Relaxed structures from a DFT study of interstitial P in ZrO2 (P42/nmc)

They can include metastable forms and reference structures, such as a clean host or a free molecule. Learned potentials proposed many of the starting structures, and made any amorphous part.

A periodic cell (O40PZr20, charge +1), relaxed in HSE06:
61
Lattice="3.6008 7.2017 -5.2272 3.6008 7.2017 5.2272 7.2017 -3.6008 -5.2272" pbc="T T T"
O 9.979 2.703 -8.113
O 8.171 4.593 -7.549
Zr 6.392 4.551 -6.482
Zr 9.945 4.565 -6.538
O 13.358 9.792 -5.566
O 6.22 2.724 -5.474
O 9.909 2.744 -5.514
O 6.272 6.36 -5.479
O 9.694 6.378 -5.464
O 8.068 0.985 -5.052
O 11.668 8.037 -5.066
O 7.587 -2.797 -4.968
O 4.487 4.536 -4.98
O 8.049 4.474 -4.951
O 7.684 8.278 -4.559
Zr 7.968 -0.917 -4.125
Zr 4.54 6.303 -3.986
Zr 11.856 9.825 -3.997
Zr 4.551 2.71 -3.921
Zr 8.152 2.672 -3.928
Zr 11.738 6.309 -3.949
Zr 8.476 10.143 -3.87
Zr 8.175 6.144 -3.813
P 6.344 8.436 -3.564
O 6.43 10.057 -3.233
O 2.697 2.555 -3.043
O 6.276 -0.804 -2.89
O 6.377 2.653 -2.857
O 9.93 2.66 -2.907
O 6.269 6.024 -2.858
O 9.968 6.188 -2.882
O 10.12 9.968 -2.802
O 8.189 0.834 -2.464
O 11.771 8.083 -2.479
O 8.114 4.485 -2.375
O 8.206 11.677 -2.378
O 4.463 4.316 -2.344
O 4.515 8.314 -2.277
O 4.542 0.998 -2.123
O 8.275 8.034 -2.147
Zr 2.696 0.924 -1.404
Zr 6.451 0.865 -1.425
Zr 6.281 4.453 -1.361
Zr 6.355 11.691 -1.368
Zr 2.705 4.545 -1.319
Zr 9.916 4.485 -1.332
Zr 10.045 8.16 -1.305
Zr 6.393 8.008 -1.138
O 2.289 2.708 -0.545
O 6.348 9.913 -0.404
O 9.864 6.36 -0.289
O 6.237 2.622 -0.216
O 6.265 6.194 -0.217
O 8.083 4.443 0.249
O 4.457 4.511 0.215
O 4.486 8.124 0.263
O 7.986 8.063 0.447
Zr 8.103 6.21 1.313
Zr 4.527 6.357 1.309
O 6.332 6.313 2.361
O 4.497 7.988 2.85

A periodic cell (O40PZr20, net moment 1 μB), relaxed in HSE06:
61
Lattice="3.6008 7.2017 -5.2272 3.6008 7.2017 5.2272 7.2017 -3.6008 -5.2272" pbc="T T T"
O 9.875 2.729 -8.117
O 8.178 4.691 -7.587
Zr 10.013 4.512 -6.573
Zr 6.443 4.384 -6.447
O 6.488 6.274 -5.715
O 10.013 2.709 -5.549
O 13.375 9.889 -5.491
O 9.803 6.245 -5.41
O 6.291 2.656 -5.336
O 8.167 4.281 -5.054
O 4.436 4.472 -5.116
O 8.112 0.878 -4.901
O 11.397 8.158 -4.765
O 8.107 8.124 -4.53
Zr 8.298 -1.084 -4.057
Zr 8.091 5.957 -3.961
Zr 4.441 6.208 -3.973
Zr 11.743 10.013 -4.015
Zr 4.521 2.755 -3.912
Zr 11.611 6.346 -3.893
Zr 4.701 -0.852 -3.761
Zr 8.057 2.577 -3.777
Zr 8.325 10.135 -3.758
P 6.684 7.986 -3.685
O 6.166 5.353 -3.302
O 6.328 10.539 -3.089
O 9.97 2.652 -2.931
O 6.548 -0.873 -2.795
O 6.215 2.609 -2.783
O 9.682 6.421 -2.733
O 10.128 9.984 -2.742
O 4.275 4.305 -2.393
O 8.129 4.367 -2.372
O 4.626 8.012 -2.446
O 8.36 11.842 -2.431
O 11.717 7.902 -2.258
O 4.562 0.751 -2.159
O 8.105 1.199 -2.131
O 8.123 8.797 -2.007
Zr 2.58 0.846 -1.578
Zr 6.463 11.787 -1.46
Zr 6.181 4.45 -1.414
Zr 9.851 4.545 -1.267
Zr 6.386 0.907 -1.203
Zr 2.645 4.509 -1.224
Zr 9.938 8.086 -1.241
Zr 6.328 8.226 -1.086
O 6.114 6.298 -0.635
O 2.57 2.613 -0.471
O 6.037 10.085 -0.347
O 6.21 2.74 -0.169
O 9.931 6.31 -0.153
O 0.782 0.737 0.079
O 4.479 4.509 0.192
O 8.056 4.608 0.247
O 4.476 8.164 0.18
O 8.01 8.084 0.363
Zr 4.487 6.333 1.16
O 6.308 6.587 2.034
O 6.28 9.611 2.128
O 4.322 8.191 2.758

A periodic cell (O40PZr20, charge -1), relaxed in HSE06:
61
Lattice="3.6008 7.2017 -5.2272 3.6008 7.2017 5.2272 7.2017 -3.6008 -5.2272" pbc="T T T"
O 9.908 2.731 -8.134
O 8.185 4.697 -7.58
Zr 10.021 4.506 -6.56
Zr 6.432 4.355 -6.467
O 6.381 6.242 -5.758
O 10 2.691 -5.552
O 13.397 9.901 -5.512
O 9.825 6.253 -5.392
O 6.363 2.672 -5.295
O 8.203 4.31 -5.058
O 4.422 4.451 -5.141
O 8.115 0.873 -4.907
O 11.389 8.177 -4.751
O 8.04 8.065 -4.432
Zr 8.295 -1.081 -4.06
Zr 8.045 5.971 -3.951
Zr 4.54 6.274 -4.041
Zr 11.786 10.015 -4.001
Zr 4.552 2.794 -3.916
Zr 11.622 6.339 -3.924
Zr 8.063 2.588 -3.78
Zr 4.707 -0.849 -3.746
Zr 8.27 10.064 -3.745
P 6.544 7.949 -3.567
O 6.173 5.234 -3.361
O 9.989 2.684 -2.938
O 6.562 -0.863 -2.783
O 6.209 2.558 -2.775
O 10.154 9.984 -2.762
O 9.631 6.431 -2.706
O 4.61 8.008 -2.458
O 8.37 11.846 -2.453
O 4.286 4.27 -2.371
O 8.113 4.339 -2.361
O 11.73 7.873 -2.259
O 4.554 0.683 -2.095
O 8.117 1.239 -2.123
O 8.2 8.958 -1.867
Zr 2.567 0.85 -1.575
Zr 6.475 11.798 -1.476
Zr 6.174 4.419 -1.406
Zr 9.846 4.574 -1.288
Zr 6.399 0.902 -1.198
Zr 2.656 4.498 -1.23
Zr 9.946 8.101 -1.228
Zr 6.381 8.231 -1.086
O 6.129 6.282 -0.678
O 2.62 2.603 -0.463
O 5.953 10.101 -0.396
O 6.153 2.708 -0.177
O 9.902 6.325 -0.136
O 0.751 0.795 0.004
O 4.49 4.496 0.196
O 4.47 8.14 0.166
O 8.05 4.6 0.258
O 8.034 8.096 0.4
Zr 4.497 6.306 1.144
O 6.306 6.611 2.003
O 2.715 3.412 2.088
O 6.306 9.598 2.092
O 4.318 8.248 2.735

A periodic cell (O40PZr20, charge -2, net moment 1 μB), relaxed in HSE06:
61
Lattice="3.6008 7.2017 -5.2272 3.6008 7.2017 5.2272 7.2017 -3.6008 -5.2272" pbc="T T T"
O 9.879 2.854 -8.159
O 8.12 4.679 -7.627
Zr 6.377 4.308 -6.516
Zr 9.894 4.371 -6.538
O 6.457 6.218 -5.816
O 10.059 2.577 -5.579
O 9.857 6.186 -5.539
O 13.411 9.811 -5.532
O 6.367 2.594 -5.386
O 4.525 4.376 -5.173
O 8.201 4.262 -5.098
O 8.185 0.812 -4.892
O 8.453 8.085 -4.897
O 11.413 8.1 -4.805
Zr 8.201 6.099 -4.153
Zr 4.334 6.108 -4.062
Zr 11.685 9.938 -4.029
Zr 8.164 -1.045 -3.873
Zr 4.469 2.691 -3.865
Zr 11.643 6.313 -3.872
Zr 8.126 9.777 -3.881
Zr 8.089 2.571 -3.819
O 6.277 5.405 -3.397
P 6.291 7.378 -3.321
O 6.315 -0.58 -2.973
O 10.006 2.671 -2.951
O 6.33 10.317 -2.984
O 2.657 2.659 -2.869
O 6.254 2.666 -2.865
O 9.764 6.423 -2.869
O 10.025 9.964 -2.862
O 8.303 11.831 -2.457
O 8.166 4.349 -2.383
O 4.338 4.439 -2.424
O 4.484 1.016 -2.254
O 11.733 8.066 -2.277
O 8.143 1.128 -2.198
O 4.408 8.643 -2.08
O 8.123 8.728 -2.005
Zr 2.657 0.826 -1.452
Zr 6.273 4.444 -1.458
Zr 6.466 11.716 -1.48
Zr 6.326 0.885 -1.252
Zr 9.86 4.531 -1.264
Zr 9.908 8.103 -1.331
Zr 2.672 4.308 -1.214
Zr 6.233 8.224 -1.024
O 6.122 6.24 -0.506
O 6.386 2.768 -0.304
O 9.751 6.376 -0.298
O 2.673 2.511 -0.239
O 6.124 10.098 -0.181
O 4.476 4.334 0.186
O 8.095 4.557 0.226
O 0.539 0.85 0.298
O 4.485 8.086 0.38
O 7.902 8.131 0.387
Zr 4.528 6.141 1.154
Zr 8.175 6.316 1.33
O 6.282 6.611 2.076
O 4.405 8.309 2.973

A periodic cell (O40PZr20, charge -3), relaxed in HSE06:
61
Lattice="3.6008 7.2017 -5.2272 3.6008 7.2017 5.2272 7.2017 -3.6008 -5.2272" pbc="T T T"
O 9.927 2.852 -8.142
O 8.122 4.679 -7.604
Zr 6.377 4.289 -6.505
Zr 9.897 4.373 -6.513
O 6.419 6.214 -5.823
O 10.054 2.563 -5.557
O 9.848 6.175 -5.504
O 13.404 9.806 -5.511
O 6.367 2.598 -5.358
O 4.498 4.374 -5.181
O 8.219 4.254 -5.091
O 8.424 8.066 -4.971
O 8.146 0.813 -4.895
O 11.415 8.091 -4.793
Zr 8.109 6.099 -4.125
Zr 4.465 6.106 -4.019
Zr 11.705 9.928 -4.013
Zr 8.224 -1.071 -3.862
Zr 4.483 2.695 -3.885
Zr 11.601 6.296 -3.879
Zr 8.079 9.728 -3.876
Zr 8.083 2.562 -3.802
O 6.283 5.17 -3.467
P 6.322 7.663 -3.405
O 6.344 10.507 -3.066
O 6.344 -0.598 -2.963
O 2.66 2.648 -2.917
O 10.024 2.703 -2.935
O 9.71 6.489 -2.878
O 10.027 9.958 -2.862
O 6.245 2.578 -2.842
O 8.179 4.335 -2.357
O 4.328 4.42 -2.426
O 8.336 11.874 -2.441
O 4.482 0.969 -2.285
O 11.726 8.074 -2.277
O 8.154 1.158 -2.167
O 4.406 8.674 -2.029
O 8.125 8.825 -1.937
Zr 2.67 0.834 -1.473
Zr 6.27 4.417 -1.498
Zr 6.483 11.733 -1.464
Zr 6.333 0.876 -1.251
Zr 9.902 8.097 -1.314
Zr 2.663 4.33 -1.234
Zr 9.864 4.494 -1.231
Zr 6.234 8.203 -1.026
O 6.09 6.218 -0.564
O 2.642 2.538 -0.301
O 6.412 2.753 -0.31
O 9.73 6.362 -0.302
O 6.107 10.078 -0.217
O 4.483 4.303 0.178
O 0.527 0.826 0.318
O 8.1 4.553 0.261
O 4.472 8.062 0.399
O 7.917 8.115 0.381
Zr 4.528 6.098 1.147
Zr 8.205 6.32 1.351
O 6.278 6.632 2.043
O 4.392 8.374 3

A periodic cell (O40PZr20, charge +2, net moment 1 μB), relaxed in HSE06:
61
Lattice="3.6008 7.2017 -5.2272 3.6008 7.2017 5.2272 7.2017 -3.6008 -5.2272" pbc="T T T"
P 11.405 5.614 -8.819
O 9.961 2.684 -8.099
O 8.115 4.431 -7.647
Zr 6.377 4.576 -6.604
Zr 9.82 4.329 -6.439
O 9.952 6.269 -5.652
O 9.493 2.4 -5.57
O 6.179 2.855 -5.465
O 6.128 6.35 -5.484
O 13.447 9.904 -5.511
O 8.111 4.579 -5.089
O 8.117 8.037 -5.091
O 11.675 8.088 -4.928
O 7.525 0.932 -4.824
O 4.259 4.415 -4.845
Zr 7.936 2.84 -3.984
Zr 11.688 6.202 -4.029
Zr 4.577 2.597 -3.933
Zr 4.564 6.169 -3.946
Zr 8.161 6.313 -3.945
Zr 8.324 9.714 -3.938
Zr 11.777 9.915 -3.942
O 6.353 -1.256 -3.09
O 9.85 2.483 -3.017
O 9.923 6.075 -3.031
O 2.762 2.591 -2.942
O 6.349 6.346 -2.886
O 6.259 2.695 -2.785
O 9.975 9.879 -2.825
O 6.679 9.923 -2.705
O 4.65 0.779 -2.48
O 8.236 7.993 -2.488
O 8.083 4.444 -2.442
O 4.612 4.562 -2.365
O 11.698 7.954 -2.395
O 4.563 8.206 -2.364
O 8.15 0.858 -2.274
O 8.175 11.919 -2.181
Zr 2.761 4.41 -1.621
Zr 2.847 0.886 -1.425
Zr 9.884 4.508 -1.359
Zr 6.502 8.088 -1.395
Zr 6.401 0.921 -1.306
Zr 6.4 4.492 -1.317
Zr 9.989 8.152 -1.261
Zr 6.34 11.655 -1.146
O 9.55 6.276 -0.516
O 2.684 2.681 -0.39
O 6.275 6.278 -0.256
O 6.088 9.756 -0.273
O 6.276 2.701 -0.232
O 8.046 8.133 0.134
O 8.029 4.441 0.198
O 4.2 7.909 0.3
O 0.537 0.931 0.483
O 4.264 4.429 0.46
Zr 8.126 6.286 1.137
Zr 2.146 4.059 1.188
Zr 4.587 6.259 1.445
O 6.422 6.328 2.345
O 4.539 7.977 2.966

A periodic cell (O40PZr20, charge +2, net moment 1 μB), relaxed in HSE06:
61
Lattice="3.6008 7.2017 -5.2272 3.6008 7.2017 5.2272 7.2017 -3.6008 -5.2272" pbc="T T T"
O 9.866 2.616 -8.053
O 8.223 4.519 -7.69
Zr 6.431 4.564 -6.631
Zr 9.881 4.251 -6.39
O 10.174 6.206 -5.821
O 9.836 2.395 -5.488
O 13.458 9.94 -5.462
O 6.162 2.854 -5.404
O 6.154 6.304 -5.368
O 7.889 0.952 -5.182
O 8.15 4.513 -5.114
O 8.191 7.859 -5.111
O 11.705 8.106 -5.036
O 4.167 4.437 -4.718
Zr 11.61 6.236 -4.105
Zr 8.309 9.567 -3.989
Zr 11.713 9.904 -3.991
Zr 4.475 2.616 -3.858
Zr 7.916 2.787 -3.946
Zr 4.444 6.223 -3.941
Zr 7.944 6.214 -3.849
P 7.845 -1.474 -3.661
O 6.433 -0.921 -3.263
O 9.84 5.843 -3.215
O 9.852 2.653 -3.002
O 2.634 2.567 -2.885
O 6.233 2.632 -2.815
O 6.163 6.318 -2.777
O 9.931 9.952 -2.777
O 11.51 7.919 -2.561
O 6.766 9.965 -2.63
O 4.584 0.822 -2.463
O 8.178 7.912 -2.507
O 8.206 0.976 -2.398
O 7.926 4.437 -2.442
O 4.488 8.273 -2.426
O 4.457 4.415 -2.222
O 8.166 12.102 -1.99
Zr 2.509 4.363 -1.636
Zr 6.415 0.846 -1.407
Zr 2.842 0.853 -1.379
Zr 9.831 4.488 -1.45
Zr 6.397 8.088 -1.297
Zr 6.239 4.461 -1.239
Zr 9.886 8.208 -1.22
Zr 6.36 11.67 -1.101
O 9.504 6.291 -0.63
O 2.904 2.67 -0.296
O 6.272 2.607 -0.23
O 6.322 6.268 -0.207
O 6.143 9.793 -0.22
O 8.051 8.146 0.145
O 7.995 4.42 0.18
O 4.435 7.922 0.212
O 0.524 1.02 0.441
O 4.518 4.396 0.68
Zr 8.124 6.245 1.12
Zr 2.352 4.117 1.22
Zr 4.617 6.305 1.491
O 6.457 6.309 2.4
O 4.548 7.935 3.013

A periodic cell (O40PZr20, charge +5), relaxed in DD-RSH-CAM:
61
Lattice="3.6008 7.2017 -5.2272 3.6008 7.2017 5.2272 7.2017 -3.6008 -5.2272" pbc="T T T"
O 9.757 2.626 -7.981
O 8.134 4.59 -7.667
Zr 9.907 4.463 -6.551
Zr 6.339 4.501 -6.528
O 6.589 6.254 -5.652
O 9.815 6.364 -5.478
O 6.214 2.729 -5.41
O 9.995 2.67 -5.412
O 13.646 10.084 -5.333
O 8.031 1.045 -5.096
O 8.177 4.353 -5.097
O 11.785 8.178 -5.09
O 4.49 4.546 -4.962
O 5.004 7.995 -4.728
O 7.605 8.205 -4.726
Zr 7.967 -0.665 -4.107
Zr 8.242 6.063 -4.107
Zr 4.587 2.662 -3.953
Zr 8.104 2.699 -3.914
Zr 11.741 6.384 -3.897
P 6.304 8.101 -3.927
Zr 11.704 9.902 -3.937
Zr 4.265 6.163 -3.744
Zr 8.343 10.039 -3.744
O 6.407 6.8 -3.125
O 6.2 9.401 -3.125
O 2.759 2.653 -2.963
O 6.347 -0.883 -2.89
O 9.859 6.289 -2.889
O 6.383 2.62 -2.76
O 9.828 2.78 -2.76
O 10.051 9.974 -2.754
O 8.286 0.758 -2.517
O 7.923 4.641 -2.518
O 4.568 4.59 -2.374
O 11.676 8.01 -2.438
O 8.039 11.613 -2.374
O 4.584 0.884 -2.289
O 4.457 7.821 -2.203
O 8.149 8.385 -2.201
Zr 2.703 0.9 -1.559
Zr 6.48 0.822 -1.484
Zr 9.728 4.578 -1.486
Zr 2.667 4.497 -1.301
Zr 9.901 8.136 -1.323
Zr 6.226 4.323 -1.139
Zr 6.303 8.101 -1.066
Zr 6.381 11.878 -1.137
O 2.421 2.745 -0.422
O 6.283 6.22 -0.337
O 6.326 9.982 -0.336
O 9.994 6.235 -0.25
O 6.163 2.518 -0.106
O 8.023 4.422 0.136
O 4.518 4.455 0.267
O 8.057 8.043 0.338
O 4.55 8.158 0.337
Zr 8.066 6.215 1.329
Zr 4.42 6.338 1.272
O 6.246 6.35 2.265
O 4.423 8.125 2.938

A periodic cell (O40PZr20, charge +4, net moment 1 μB), relaxed in DD-RSH-CAM:
61
Lattice="3.6008 7.2017 -5.2272 3.6008 7.2017 5.2272 7.2017 -3.6008 -5.2272" pbc="T T T"
P 11.34 5.505 -8.646
O 10.022 2.704 -8.116
O 8.097 4.476 -7.628
Zr 6.298 4.569 -6.631
Zr 9.761 4.376 -6.394
O 9.481 2.498 -5.607
O 9.924 6.321 -5.56
O 6.255 2.814 -5.469
O 6.063 6.368 -5.55
O 13.552 9.945 -5.515
O 8.049 4.663 -5.075
O 8.077 8.106 -5.068
O 4.357 4.392 -4.93
O 11.731 8.139 -4.932
O 7.63 0.93 -4.771
Zr 7.917 2.938 -4.05
Zr 4.622 6.124 -3.985
Zr 11.708 6.245 -4.027
Zr 4.592 2.577 -3.941
Zr 8.223 6.406 -3.932
Zr 8.395 9.77 -3.883
Zr 11.825 9.935 -3.9
O 9.747 2.26 -3.084
O 6.336 -1.247 -3.038
O 2.776 2.624 -2.976
O 6.474 9.612 -2.993
O 9.969 6.201 -2.944
O 6.393 6.392 -2.909
O 6.33 2.636 -2.808
O 10.053 9.886 -2.824
O 4.615 0.759 -2.459
O 8.15 4.433 -2.459
O 4.672 4.531 -2.435
O 11.764 8.027 -2.393
O 8.302 8.077 -2.433
O 8.091 11.619 -2.315
O 8.168 0.552 -2.212
O 4.504 8.214 -2.21
Zr 2.831 4.47 -1.643
Zr 2.8 0.922 -1.416
Zr 6.54 8.068 -1.392
Zr 6.384 0.922 -1.302
Zr 6.445 4.478 -1.337
Zr 9.885 4.597 -1.303
Zr 10.061 8.122 -1.267
Zr 6.305 11.71 -1.093
O 2.501 2.759 -0.48
O 9.583 6.315 -0.427
O 6.239 6.245 -0.267
O 6.129 9.774 -0.333
O 6.259 2.722 -0.237
O 8.062 4.445 0.19
O 8.018 8.111 0.167
O 4.157 4.416 0.379
O 4.155 7.94 0.379
O 0.619 0.99 0.591
Zr 2.128 3.961 1.21
Zr 8.056 6.28 1.163
Zr 4.523 6.252 1.388
O 6.319 6.263 2.322
O 4.492 7.939 2.994

A periodic cell (O40PZr20, charge +3), relaxed in DD-RSH-CAM:
61
Lattice="3.6008 7.2017 -5.2272 3.6008 7.2017 5.2272 7.2017 -3.6008 -5.2272" pbc="T T T"
P 11.345 5.521 -8.78
O 9.995 2.643 -8.164
O 8.089 4.437 -7.645
Zr 6.351 4.598 -6.617
Zr 9.811 4.406 -6.451
O 9.493 2.522 -5.666
O 9.906 6.317 -5.578
O 13.395 9.899 -5.604
O 6.224 2.856 -5.472
O 6.093 6.377 -5.523
O 8.075 4.657 -5.094
O 8.079 8.116 -5.055
O 4.292 4.405 -4.878
O 11.682 8.095 -4.89
O 7.599 0.991 -4.778
Zr 7.952 2.94 -4.058
Zr 11.712 6.218 -3.998
Zr 11.811 9.931 -3.954
Zr 4.604 2.594 -3.921
Zr 4.627 6.136 -3.946
Zr 8.232 6.386 -3.939
Zr 8.384 9.763 -3.887
O 9.739 2.231 -3.141
O 6.319 -1.338 -3.039
O 9.958 6.171 -2.956
O 2.785 2.605 -2.943
O 6.406 6.332 -2.897
O 6.341 2.683 -2.812
O 10.026 9.863 -2.825
O 6.646 9.847 -2.75
O 4.656 0.784 -2.455
O 8.172 4.432 -2.467
O 4.661 4.532 -2.388
O 8.267 8.029 -2.442
O 11.745 7.978 -2.349
O 4.553 8.158 -2.335
O 8.165 11.837 -2.256
O 8.138 0.622 -2.185
Zr 2.816 4.478 -1.619
Zr 2.819 0.9 -1.44
Zr 6.47 4.496 -1.357
Zr 6.515 8.084 -1.375
Zr 6.408 0.941 -1.273
Zr 9.903 4.582 -1.293
Zr 10.033 8.149 -1.264
Zr 6.323 11.653 -1.13
O 2.497 2.706 -0.444
O 9.617 6.325 -0.424
O 6.227 6.252 -0.266
O 6.089 9.748 -0.278
O 6.29 2.742 -0.23
O 8.062 4.478 0.184
O 8.033 8.129 0.166
O 4.134 4.387 0.408
O 4.15 7.929 0.353
O 0.474 0.862 0.532
Zr 2.057 3.879 1.219
Zr 8.1 6.294 1.167
Zr 4.534 6.228 1.397
O 6.376 6.331 2.315
O 4.499 7.93 2.972

A periodic cell (O40PZr20, charge +2, net moment 1 μB), relaxed in DD-RSH-CAM:
61
Lattice="3.6008 7.2017 -5.2272 3.6008 7.2017 5.2272 7.2017 -3.6008 -5.2272" pbc="T T T"
O 9.98 2.71 -8.115
O 8.158 4.61 -7.54
Zr 6.372 4.539 -6.474
Zr 9.944 4.524 -6.548
O 6.188 2.711 -5.485
O 9.909 2.712 -5.512
O 9.726 6.346 -5.475
O 6.301 6.358 -5.484
O 13.384 9.828 -5.547
O 8.031 0.967 -5.054
O 11.672 8.059 -5.058
O 8.051 4.424 -4.962
O 4.493 4.556 -4.962
O 7.768 8.262 -4.59
Zr 7.908 -0.87 -4.11
Zr 11.864 9.838 -3.986
Zr 8.155 2.642 -3.918
Zr 4.553 2.717 -3.919
Zr 4.569 6.318 -3.946
Zr 11.713 6.332 -3.942
Zr 8.504 10.169 -3.879
Zr 8.18 6.066 -3.849
P 6.47 8.412 -3.683
O 6.453 9.933 -3.241
O 2.687 2.588 -3.03
O 6.269 -0.806 -2.901
O 6.385 2.638 -2.863
O 9.923 2.627 -2.893
O 9.931 6.273 -2.871
O 6.314 6.034 -2.843
O 10.128 9.967 -2.805
O 8.203 0.784 -2.462
O 11.755 8.084 -2.454
O 8.138 4.469 -2.385
O 8.189 11.654 -2.371
O 4.483 4.344 -2.346
O 4.52 8.244 -2.28
O 8.158 8.168 -2.16
O 4.536 0.983 -2.143
Zr 2.676 0.912 -1.457
Zr 6.444 0.857 -1.42
Zr 6.297 4.458 -1.358
Zr 2.706 4.51 -1.341
Zr 9.916 4.498 -1.297
Zr 9.991 8.161 -1.326
Zr 6.358 11.724 -1.329
Zr 6.344 8.029 -1.092
O 2.336 2.684 -0.512
O 6.324 9.93 -0.396
O 9.858 6.368 -0.284
O 6.246 2.63 -0.228
O 6.275 6.212 -0.216
O 4.471 4.525 0.216
O 0.475 0.838 0.272
O 8.094 4.459 0.258
O 4.492 8.127 0.271
O 7.957 8.071 0.445
Zr 8.066 6.222 1.325
Zr 4.493 6.354 1.3
O 6.295 6.323 2.356
O 4.46 8.025 2.839

A periodic cell (O40PZr20, charge +1), relaxed in DD-RSH-CAM:
61
Lattice="3.6008 7.2017 -5.2272 3.6008 7.2017 5.2272 7.2017 -3.6008 -5.2272" pbc="T T T"
O 9.977 2.696 -8.131
O 8.172 4.604 -7.536
Zr 6.392 4.549 -6.481
Zr 9.946 4.567 -6.532
O 13.35 9.792 -5.585
O 6.219 2.724 -5.482
O 9.902 2.743 -5.53
O 6.26 6.358 -5.498
O 9.694 6.376 -5.472
O 11.658 8.034 -5.057
O 7.583 -2.797 -4.956
O 8.07 0.985 -5.046
O 4.484 4.54 -4.971
O 8.042 4.471 -4.938
O 7.678 8.272 -4.527
Zr 7.963 -0.921 -4.131
Zr 4.544 6.307 -3.989
Zr 11.858 9.819 -4.005
Zr 4.549 2.716 -3.919
Zr 8.152 2.666 -3.928
Zr 11.735 6.311 -3.949
Zr 8.476 10.15 -3.885
Zr 8.18 6.134 -3.809
P 6.356 8.445 -3.555
O 6.43 10.053 -3.246
O 2.694 2.551 -3.048
O 6.277 -0.791 -2.901
O 6.378 2.652 -2.871
O 9.933 2.655 -2.922
O 6.27 6.015 -2.876
O 9.975 6.176 -2.892
O 10.12 9.969 -2.818
O 8.193 0.844 -2.455
O 11.767 8.078 -2.47
O 8.111 4.487 -2.368
O 8.209 11.671 -2.375
O 4.464 4.31 -2.335
O 4.503 8.309 -2.264
O 4.542 1.003 -2.108
O 8.275 8.012 -2.116
Zr 2.698 0.922 -1.406
Zr 6.451 0.865 -1.426
Zr 6.278 4.454 -1.36
Zr 6.357 11.695 -1.374
Zr 2.703 4.548 -1.329
Zr 9.918 4.485 -1.333
Zr 10.04 8.164 -1.301
Zr 6.396 8.017 -1.12
O 2.295 2.709 -0.554
O 6.348 9.923 -0.41
O 9.878 6.361 -0.297
O 6.231 2.623 -0.228
O 6.272 6.195 -0.228
O 4.456 4.524 0.222
O 8.093 4.446 0.262
O 4.488 8.126 0.275
O 7.986 8.067 0.466
Zr 8.106 6.21 1.313
Zr 4.53 6.365 1.308
O 6.336 6.314 2.348
O 4.501 7.979 2.864

A periodic cell (O40PZr20, net moment 1 μB), relaxed in DD-RSH-CAM:
61
Lattice="3.6008 7.2017 -5.2272 3.6008 7.2017 5.2272 7.2017 -3.6008 -5.2272" pbc="T T T"
O 9.88 2.733 -8.136
O 8.184 4.7 -7.574
Zr 10.019 4.519 -6.573
Zr 6.454 4.386 -6.453
O 6.475 6.27 -5.716
O 10.026 2.709 -5.57
O 13.369 9.893 -5.511
O 9.803 6.247 -5.419
O 6.286 2.659 -5.346
O 4.43 4.472 -5.1
O 8.16 4.277 -5.04
O 8.121 0.885 -4.895
O 11.403 8.154 -4.767
O 8.102 8.121 -4.521
Zr 8.299 -1.077 -4.056
Zr 8.095 5.946 -3.957
Zr 4.437 6.208 -3.983
Zr 11.752 10.006 -4.022
Zr 4.516 2.758 -3.911
Zr 11.609 6.34 -3.892
Zr 4.701 -0.849 -3.762
Zr 8.052 2.578 -3.77
Zr 8.334 10.141 -3.756
P 6.696 7.984 -3.685
O 6.159 5.36 -3.295
O 6.333 10.543 -3.095
O 9.97 2.642 -2.947
O 6.544 -0.87 -2.808
O 6.21 2.612 -2.791
O 10.135 9.994 -2.753
O 9.691 6.416 -2.746
O 4.273 4.296 -2.381
O 8.126 4.372 -2.363
O 4.624 8.023 -2.433
O 8.36 11.83 -2.419
O 11.715 7.909 -2.259
O 4.56 0.75 -2.148
O 8.102 1.198 -2.129
O 8.133 8.78 -2.007
Zr 2.579 0.841 -1.588
Zr 6.46 11.784 -1.458
Zr 6.174 4.45 -1.417
Zr 9.85 4.55 -1.264
Zr 6.388 0.909 -1.201
Zr 2.641 4.506 -1.23
Zr 9.945 8.085 -1.235
Zr 6.329 8.224 -1.081
O 6.122 6.297 -0.63
O 2.553 2.615 -0.48
O 6.037 10.08 -0.357
O 6.214 2.735 -0.179
O 9.924 6.318 -0.167
O 0.764 0.745 0.098
O 4.475 4.509 0.201
O 4.479 8.162 0.19
O 8.07 4.605 0.265
O 8.006 8.091 0.372
Zr 4.483 6.334 1.157
O 6.308 6.58 2.035
O 6.278 9.611 2.127
O 4.321 8.184 2.77

A periodic cell (O40PZr20, charge -1), relaxed in DD-RSH-CAM:
61
Lattice="3.6008 7.2017 -5.2272 3.6008 7.2017 5.2272 7.2017 -3.6008 -5.2272" pbc="T T T"
O 9.915 2.731 -8.16
O 8.192 4.714 -7.559
Zr 10.032 4.515 -6.563
Zr 6.448 4.363 -6.472
O 6.352 6.243 -5.755
O 10.019 2.694 -5.583
O 13.387 9.905 -5.542
O 9.83 6.257 -5.402
O 6.352 2.679 -5.306
O 4.412 4.453 -5.12
O 8.198 4.311 -5.04
O 8.12 0.883 -4.907
O 11.407 8.173 -4.762
O 8.022 8.065 -4.43
Zr 8.301 -1.07 -4.053
Zr 4.54 6.277 -4.052
Zr 11.799 10.004 -4.01
Zr 4.54 2.796 -3.912
Zr 8.043 5.963 -3.939
Zr 11.622 6.335 -3.923
Zr 8.052 2.587 -3.775
Zr 4.7 -0.844 -3.744
Zr 8.295 10.069 -3.734
P 6.55 7.948 -3.575
O 6.164 5.246 -3.344
O 9.989 2.668 -2.965
O 6.554 -0.855 -2.799
O 6.206 2.562 -2.781
O 10.17 10.005 -2.773
O 9.643 6.42 -2.723
O 8.111 4.337 -2.35
O 4.605 8.017 -2.447
O 8.371 11.831 -2.433
O 4.282 4.247 -2.349
O 11.728 7.886 -2.264
O 4.552 0.688 -2.084
O 8.115 1.224 -2.131
O 8.223 8.92 -1.878
Zr 2.565 0.845 -1.584
Zr 6.472 11.795 -1.476
Zr 6.161 4.42 -1.406
Zr 9.842 4.585 -1.284
Zr 6.406 0.902 -1.203
Zr 2.65 4.49 -1.233
Zr 9.958 8.104 -1.225
Zr 6.388 8.229 -1.085
O 6.14 6.283 -0.668
O 2.588 2.603 -0.474
O 5.964 10.094 -0.403
O 6.16 2.702 -0.183
O 9.889 6.339 -0.149
O 0.726 0.807 0.028
O 4.488 4.492 0.207
O 4.474 8.142 0.177
O 8.063 4.597 0.276
O 8.024 8.106 0.416
Zr 4.493 6.306 1.137
O 6.3 6.601 2.011
O 2.732 3.401 2.088
O 6.298 9.599 2.095
O 4.314 8.237 2.746
